CoPt2Cu5 (I4/mmm)

This crystal was derived from CoPt2Ni5 (I4/mmm) by replacing Ni by Cu.

Method
VASP relaxed the cell in r2SCAN, with PBE PAW potentials (Co, Cu, Pt), a 500 eV cutoff, Gaussian smearing of 0.1 eV. A copy was also relaxed with PBEsol (VASP) and the machine-learned potential MACE-MPA-0.

Computing times, on virtual CPUs of a shared Intel Xeon server
Method | k-points | One run
r2SCAN (VASP) | 9×9×9 | not given
PBEsol (VASP) | 9×9×9 | not given
MACE-MPA-0 | n/a | under 1 s on 1 CPU
PBEsol+DMFT (w2dynamics) | 8×8×8 | 6.5 min on 8 CPUs
One run is the wall time to compute the 8-atom cell from scratch, at fixed geometry with those k-points, plus any analysis of its bands, orbitals and charges, which differs between methods. DMFT's k-points and times are for primitive cells, which can have fewer atoms, and one run covers its bands and all the iterations of its loop.

The cell's proportions changed by 36% as it relaxed. In a related crystal, the spin moment per atom still moved on a denser k-mesh. r2SCAN tends to overstate a metal's moments. The density of states is a broadened average over interpolated bands, and can be 20% or more from the value at the Fermi level itself. Bulk CoPt2Cu5 was computed with parallel spins. At its relaxed geometry under PBEsol, one antiparallel start ends about 75 meV per magnetic atom higher, and no other order was tried. That test may not hold for r2SCAN, which finds much larger moments.

Structure
The crystal is tetragonal (I4/mmm). Its primitive cell in POSCAR format:
CoPt2Cu5
1.0
0 -2.9235 2.9235
0 2.9235 2.9235
-5.8511 0 -2.9235
Co Cu Pt
1 5 2
Direct
0 0 0
0.5 0.5 0
0.885 0.385 0.7699
0.115 0.615 0.2301
0.385 0.885 0.7699
0.615 0.115 0.2301
0.7502 0.7502 0.5003
0.2498 0.2498 0.4997

Properties
Method | Formation energy (eV/atom) | Spin moment per atom (μB) | Volume per atom (Å³) | Density of states at E_F (states/eV per atom)
r2SCAN | −0.042 | 0.25 | 12.50 | 0.34
PBEsol | 0.024 | 0.19 | 12.19 | 0.90
MACE-MPA-0 | 0.014 | n/a | 12.88 | n/a

It has no band gap in r2SCAN, and the states at the Fermi level are mainly Cu d and Pt d. Dynamical mean-field theory (PBEsol+DMFT in w2dynamics; U = 7.3 eV and J = 0.88 eV on Co d) describes the paramagnet at 600 K. Such results depend on U and J. The paramagnet is a metal whose quasiparticles are damped, so its mass enhancement is rough. It has a mass enhancement of 4.5 and unscreened d moments of up to 1.7 μB.

Stability
At 0 K, MACE-MPA-0 finds it unstable against strain.